Relaxed structures: Nb3Ir

Biaxial strain was applied to Nb3Ir in the (111) plane. Positive strain is tensile. The atoms and the rest of the lattice relaxed, so that the only stress is the imposed one.

Nb3Ir (Pm-3n), relaxed in rMS-RPBEl (VASP):
{"group": "Pm-3n", "cell": {"a": 5.132}, "sites": [["Ir", "2a", 0, 0, 0], ["Nb", "6c", 0, 0.5, 0.25]]}

Nb3Ir (Pm-3n), -2.4% biaxial strain in the (111) plane, relaxed in r2SCAN (VASP):
{"group": "R-3c", "cell": {"a": 7.104, "c": 9.141}, "sites": [["Ir", "6b", 0, 0, 0], ["Nb", "18e", 0, 0.2507, 0.25]]}

Nb3Ir (Pm-3n), -2.4% biaxial strain in the (111) plane, relaxed in PBEsol (GPAW):
{"group": "R-3c", "cell": {"a": 7.046, "c": 9.07}, "sites": [["Ir", "6b", 0, 0, 0], ["Nb", "18e", 0, 0.2502, 0.25]]}

Nb3Ir (Pm-3n), -2.4% biaxial strain in the (111) plane, relaxed in rMS-RPBEl (VASP):
{"group": "R-3c", "cell": {"a": 7.084, "c": 9.115}, "sites": [["Ir", "6b", 0, 0, 0], ["Nb", "18e", 0, 0.2506, 0.25]]}

Nb3Ir (Pm-3n), -1.2% biaxial strain in the (111) plane, relaxed in r2SCAN (VASP):
{"group": "R-3c", "cell": {"a": 7.192, "c": 9.026}, "sites": [["Ir", "6b", 0, 0, 0], ["Nb", "18e", 0, 0.2504, 0.25]]}

Nb3Ir (Pm-3n), -1.2% biaxial strain in the (111) plane, relaxed in PBEsol (GPAW):
{"group": "R-3c", "cell": {"a": 7.132, "c": 8.953}, "sites": [["Ir", "6b", 0, 0, 0], ["Nb", "18e", 0, 0.2502, 0.25]]}

Nb3Ir (Pm-3n), -1.2% biaxial strain in the (111) plane, relaxed in rMS-RPBEl (VASP):
{"group": "R-3c", "cell": {"a": 7.171, "c": 9.0}, "sites": [["Ir", "6b", 0, 0, 0], ["Nb", "18e", 0, 0.2504, 0.25]]}

Nb3Ir (Pm-3n), +1.2% biaxial strain in the (111) plane, relaxed in r2SCAN (VASP):
{"group": "R-3c", "cell": {"a": 7.366, "c": 8.809}, "sites": [["Ir", "6b", 0, 0, 0], ["Nb", "18e", 0, 0.2494, 0.75]]}

Nb3Ir (Pm-3n), +1.2% biaxial strain in the (111) plane, relaxed in PBEsol (GPAW):
{"group": "R-3c", "cell": {"a": 7.306, "c": 8.734}, "sites": [["Ir", "6b", 0, 0, 0], ["Nb", "18e", 0, 0.2496, 0.75]]}

Nb3Ir (Pm-3n), +1.2% biaxial strain in the (111) plane, relaxed in rMS-RPBEl (VASP):
{"group": "R-3c", "cell": {"a": 7.345, "c": 8.783}, "sites": [["Ir", "6b", 0, 0, 0], ["Nb", "18e", 0, 0.2495, 0.75]]}

Nb3Ir (Pm-3n), +2.4% biaxial strain in the (111) plane, relaxed in r2SCAN (VASP):
{"group": "R-3c", "cell": {"a": 7.454, "c": 8.705}, "sites": [["Ir", "6b", 0, 0, 0], ["Nb", "18e", 0, 0.2487, 0.75]]}

Nb3Ir (Pm-3n), +2.4% biaxial strain in the (111) plane, relaxed in PBEsol (GPAW):
{"group": "R-3c", "cell": {"a": 7.392, "c": 8.627}, "sites": [["Ir", "6b", 0, 0, 0], ["Nb", "18e", 0, 0.2491, 0.75]]}

Nb3Ir (Pm-3n), +2.4% biaxial strain in the (111) plane, relaxed in rMS-RPBEl (VASP):
{"group": "R-3c", "cell": {"a": 7.432, "c": 8.68}, "sites": [["Ir", "6b", 0, 0, 0], ["Nb", "18e", 0, 0.2488, 0.75]]}

Nb3Ir (Pm-3n), +2.4% biaxial strain in the (111) plane, other dimensions held, relaxed in r2SCAN (VASP):
{"group": "R-3c", "cell": {"a": 7.454, "c": 8.915}, "sites": [["Ir", "6b", 0, 0, 0], ["Nb", "18e", 0, 0.2493, 0.75]]}

Nb3Ir (Pm-3n), +2.4% biaxial strain in the (111) plane, other dimensions held, relaxed in PBEsol (GPAW):
{"group": "R-3c", "cell": {"a": 7.392, "c": 8.841}, "sites": [["Ir", "6b", 0, 0, 0], ["Nb", "18e", 0, 0.2495, 0.75]]}

Nb3Ir (Pm-3n), +2.4% biaxial strain in the (111) plane, other dimensions held, relaxed in rMS-RPBEl (VASP):
{"group": "R-3c", "cell": {"a": 7.432, "c": 8.889}, "sites": [["Ir", "6b", 0, 0, 0], ["Nb", "18e", 0, 0.2493, 0.75]]}
